Relaxed structures: Mo2SSe3

Biaxial strain was applied to Mo2SSe3 in the (0001) plane. Positive strain is tensile. The atoms and the rest of the lattice relaxed, so that the only stress is the imposed one.

Mo2SSe3 (P-3m1), relaxed in rVV10 (Quantum ESPRESSO):
{"group": "P-3m1", "cell": {"a": 3.318, "c": 25.873}, "sites": [["Mo", "2d", "1/3", "2/3", 0.1273], ["Mo", "2d", "1/3", "2/3", 0.6175], ["S", "2d", "1/3", "2/3", 0.4416], ["Se", "2d", "1/3", "2/3", 0.3164], ["Se", "2d", "1/3", "2/3", 0.807], ["Se", "2d", "1/3", "2/3", 0.9384]]}

Mo2SSe3 (P-3m1), relaxed in LDA (CP2K):
{"group": "P-3m1", "cell": {"a": 3.228, "c": 25.228}, "sites": [["Mo", "2d", "1/3", "2/3", 0.1276], ["Mo", "2d", "1/3", "2/3", 0.6166], ["S", "2d", "1/3", "2/3", 0.4433], ["Se", "2d", "1/3", "2/3", 0.3167], ["Se", "2d", "1/3", "2/3", 0.8061], ["Se", "2d", "1/3", "2/3", 0.9387]]}

Mo2SSe3 (P-3m1), -1.5% biaxial strain in the (0001) plane, relaxed in r2SCAN+D3(BJ) (VASP):
{"group": "P-3m1", "cell": {"a": 3.216, "c": 25.858}, "sites": [["Mo", "2d", "1/3", "2/3", 0.1272], ["Mo", "2d", "1/3", "2/3", 0.6178], ["S", "2d", "1/3", "2/3", 0.4412], ["Se", "2d", "1/3", "2/3", 0.3165], ["Se", "2d", "1/3", "2/3", 0.8076], ["Se", "2d", "1/3", "2/3", 0.9381]]}

Mo2SSe3 (P-3m1), -1.5% biaxial strain in the (0001) plane, relaxed in PBE+D3(BJ) (VASP):
{"group": "P-3m1", "cell": {"a": 3.196, "c": 25.296}, "sites": [["Mo", "2d", "1/3", "2/3", 0.1271], ["Mo", "2d", "1/3", "2/3", 0.618], ["S", "2d", "1/3", "2/3", 0.4427], ["Se", "2d", "1/3", "2/3", 0.3141], ["Se", "2d", "1/3", "2/3", 0.8055], ["Se", "2d", "1/3", "2/3", 0.9404]]}

Mo2SSe3 (P-3m1), -1.5% biaxial strain in the (0001) plane, relaxed in LDA (CP2K):
{"group": "P-3m1", "cell": {"a": 3.18, "c": 25.427}, "sites": [["Mo", "2d", "1/3", "2/3", 0.1277], ["Mo", "2d", "1/3", "2/3", 0.6164], ["S", "2d", "1/3", "2/3", 0.4437], ["Se", "2d", "1/3", "2/3", 0.3167], ["Se", "2d", "1/3", "2/3", 0.8058], ["Se", "2d", "1/3", "2/3", 0.9388]]}

Mo2SSe3 (P-3m1), -0.75% biaxial strain in the (0001) plane, relaxed in r2SCAN+D3(BJ) (VASP):
{"group": "P-3m1", "cell": {"a": 3.241, "c": 25.774}, "sites": [["Mo", "2d", "1/3", "2/3", 0.1272], ["Mo", "2d", "1/3", "2/3", 0.6179], ["S", "2d", "1/3", "2/3", 0.441], ["Se", "2d", "1/3", "2/3", 0.3166], ["Se", "2d", "1/3", "2/3", 0.8077], ["Se", "2d", "1/3", "2/3", 0.938]]}

Mo2SSe3 (P-3m1), -0.75% biaxial strain in the (0001) plane, relaxed in PBE+D3(BJ) (VASP):
{"group": "P-3m1", "cell": {"a": 3.22, "c": 25.219}, "sites": [["Mo", "2d", "1/3", "2/3", 0.1271], ["Mo", "2d", "1/3", "2/3", 0.6181], ["S", "2d", "1/3", "2/3", 0.4425], ["Se", "2d", "1/3", "2/3", 0.3142], ["Se", "2d", "1/3", "2/3", 0.8056], ["Se", "2d", "1/3", "2/3", 0.9402]]}

Mo2SSe3 (P-3m1), -0.75% biaxial strain in the (0001) plane, relaxed in LDA (CP2K):
{"group": "P-3m1", "cell": {"a": 3.204, "c": 25.328}, "sites": [["Mo", "2d", "1/3", "2/3", 0.1277], ["Mo", "2d", "1/3", "2/3", 0.6164], ["S", "2d", "1/3", "2/3", 0.4435], ["Se", "2d", "1/3", "2/3", 0.3167], ["Se", "2d", "1/3", "2/3", 0.8059], ["Se", "2d", "1/3", "2/3", 0.9388]]}

Mo2SSe3 (P-3m1), +0.75% biaxial strain in the (0001) plane, relaxed in r2SCAN+D3(BJ) (VASP):
{"group": "P-3m1", "cell": {"a": 3.29, "c": 25.608}, "sites": [["Mo", "2d", "1/3", "2/3", 0.1271], ["Mo", "2d", "1/3", "2/3", 0.618], ["S", "2d", "1/3", "2/3", 0.4407], ["Se", "2d", "1/3", "2/3", 0.3167], ["Se", "2d", "1/3", "2/3", 0.808], ["Se", "2d", "1/3", "2/3", 0.9378]]}

Mo2SSe3 (P-3m1), +0.75% biaxial strain in the (0001) plane, relaxed in PBE+D3(BJ) (VASP):
{"group": "P-3m1", "cell": {"a": 3.269, "c": 25.071}, "sites": [["Mo", "2d", "1/3", "2/3", 0.1271], ["Mo", "2d", "1/3", "2/3", 0.6182], ["S", "2d", "1/3", "2/3", 0.4422], ["Se", "2d", "1/3", "2/3", 0.3144], ["Se", "2d", "1/3", "2/3", 0.806], ["Se", "2d", "1/3", "2/3", 0.9399]]}

Mo2SSe3 (P-3m1), +0.75% biaxial strain in the (0001) plane, relaxed in LDA (CP2K):
{"group": "P-3m1", "cell": {"a": 3.252, "c": 25.134}, "sites": [["Mo", "2d", "1/3", "2/3", 0.1276], ["Mo", "2d", "1/3", "2/3", 0.6166], ["S", "2d", "1/3", "2/3", 0.4431], ["Se", "2d", "1/3", "2/3", 0.3167], ["Se", "2d", "1/3", "2/3", 0.8062], ["Se", "2d", "1/3", "2/3", 0.9386]]}

Mo2SSe3 (P-3m1), +1.5% biaxial strain in the (0001) plane, relaxed in r2SCAN+D3(BJ) (VASP):
{"group": "P-3m1", "cell": {"a": 3.314, "c": 25.529}, "sites": [["Mo", "2d", "1/3", "2/3", 0.1271], ["Mo", "2d", "1/3", "2/3", 0.618], ["S", "2d", "1/3", "2/3", 0.4406], ["Se", "2d", "1/3", "2/3", 0.3168], ["Se", "2d", "1/3", "2/3", 0.8081], ["Se", "2d", "1/3", "2/3", 0.9377]]}

Mo2SSe3 (P-3m1), +1.5% biaxial strain in the (0001) plane, relaxed in PBE+D3(BJ) (VASP):
{"group": "P-3m1", "cell": {"a": 3.293, "c": 24.998}, "sites": [["Mo", "2d", "1/3", "2/3", 0.127], ["Mo", "2d", "1/3", "2/3", 0.6182], ["S", "2d", "1/3", "2/3", 0.442], ["Se", "2d", "1/3", "2/3", 0.3145], ["Se", "2d", "1/3", "2/3", 0.8061], ["Se", "2d", "1/3", "2/3", 0.9398]]}

Mo2SSe3 (P-3m1), +1.5% biaxial strain in the (0001) plane, relaxed in rVV10 (Quantum ESPRESSO):
{"group": "P-3m1", "cell": {"a": 3.367, "c": 25.684}, "sites": [["Mo", "2d", "1/3", "2/3", 0.1273], ["Mo", "2d", "1/3", "2/3", 0.6176], ["S", "2d", "1/3", "2/3", 0.4414], ["Se", "2d", "1/3", "2/3", 0.3164], ["Se", "2d", "1/3", "2/3", 0.8072], ["Se", "2d", "1/3", "2/3", 0.9382]]}

Mo2SSe3 (P-3m1), +1.5% biaxial strain in the (0001) plane, relaxed in LDA (CP2K):
{"group": "P-3m1", "cell": {"a": 3.276, "c": 25.037}, "sites": [["Mo", "2d", "1/3", "2/3", 0.1275], ["Mo", "2d", "1/3", "2/3", 0.6167], ["S", "2d", "1/3", "2/3", 0.4429], ["Se", "2d", "1/3", "2/3", 0.3167], ["Se", "2d", "1/3", "2/3", 0.8064], ["Se", "2d", "1/3", "2/3", 0.9386]]}

Mo2SSe3 (P-3m1), +1.5% biaxial strain in the (0001) plane, other dimensions held, relaxed in r2SCAN+D3(BJ) (VASP):
{"group": "P-3m1", "cell": {"a": 3.314, "c": 25.674}, "sites": [["Mo", "2d", "1/3", "2/3", 0.1271], ["Mo", "2d", "1/3", "2/3", 0.618], ["S", "2d", "1/3", "2/3", 0.4403], ["Se", "2d", "1/3", "2/3", 0.3171], ["Se", "2d", "1/3", "2/3", 0.8085], ["Se", "2d", "1/3", "2/3", 0.9373]]}

Mo2SSe3 (P-3m1), +1.5% biaxial strain in the (0001) plane, other dimensions held, relaxed in PBE+D3(BJ) (VASP):
{"group": "P-3m1", "cell": {"a": 3.293, "c": 25.142}, "sites": [["Mo", "2d", "1/3", "2/3", 0.127], ["Mo", "2d", "1/3", "2/3", 0.6182], ["S", "2d", "1/3", "2/3", 0.4417], ["Se", "2d", "1/3", "2/3", 0.3148], ["Se", "2d", "1/3", "2/3", 0.8065], ["Se", "2d", "1/3", "2/3", 0.9395]]}

Mo2SSe3 (P-3m1), +1.5% biaxial strain in the (0001) plane, other dimensions held, relaxed in LDA (CP2K):
{"group": "P-3m1", "cell": {"a": 3.276, "c": 25.227}, "sites": [["Mo", "2d", "1/3", "2/3", 0.1276], ["Mo", "2d", "1/3", "2/3", 0.6165], ["S", "2d", "1/3", "2/3", 0.4427], ["Se", "2d", "1/3", "2/3", 0.3173], ["Se", "2d", "1/3", "2/3", 0.8068], ["Se", "2d", "1/3", "2/3", 0.938]]}
